Sr3Ga2Cu2O5Se2 (I4/mmm)

Sr3Ga2Cu2O5Se2 was built from Sr3Sc2Cu2O5Se2 (I4/mmm) by replacing Sc by Ga.

How was it computed?
We optimised the atoms and lattice with plane-wave r2SCAN in VASP, keeping the symmetry. We then ran the hybrid HSE06 (VASP) on the result. For comparison we relaxed it with PBEsol (VASP) and the machine-learned potential SevenNet-l3i5.

Computing times, on virtual CPUs of a shared AMD EPYC server
Method | k-points | One run
r2SCAN (VASP) | 6×6×6 | 3.3 min on 12 CPUs
PBEsol (VASP) | 6×6×6 | 2.9 min on 4 CPUs
HSE06 (VASP) | 3×3×3 | 6.6 min on 16 CPUs
SevenNet-l3i5 | n/a | 1.1 s on 1 CPU
One run is the wall time to compute the 14-atom cell from scratch, at fixed geometry with those k-points, plus any analysis of its bands, orbitals and charges, which differs between methods.

Where are the atoms?
The crystal is tetragonal (I4/mmm). Its primitive cell in extended XYZ format, in Å:
14
Lattice="0 -3.9188 0 -3.9188 0 0 1.9594 -1.9594 -13.6883" pbc="T T T"
O -1.959 -1.959 0
O -1.959 -3.919 -11.539
O 0 -1.959 -2.149
O 0 -1.959 -11.539
O -1.959 -3.919 -2.149
Ga -1.959 -1.959 -1.866
Ga 0 -3.919 -11.822
Cu -1.959 -3.919 -6.844
Cu 0 -1.959 -6.844
Se -1.959 -1.959 -5.305
Se 0 -3.919 -8.384
Sr 0 0 0
Sr -1.959 -1.959 -9.938
Sr 0 -3.919 -3.75

Ga has 5 O at 1.87 to 1.98 Å.

What is known of its stability?
At 0 K, SevenNet-l3i5 finds no imaginary vibration in a supercell of 56 atoms.

What does the calculation predict?
Band gap (eV): r2SCAN gives 0.27, HSE06 gives 1.10, PBEsol gives 0.00
Formation energy (eV/atom): r2SCAN gives −2.045, PBEsol gives −1.892, SevenNet-l3i5 gives −1.792
Volume per atom (Å³): r2SCAN gives 15.01, PBEsol gives 14.71, SevenNet-l3i5 gives 15.49
Bulk modulus (GPa): SevenNet-l3i5 gives 83

The r2SCAN gap is so narrow that the bands may be crossed or inverted.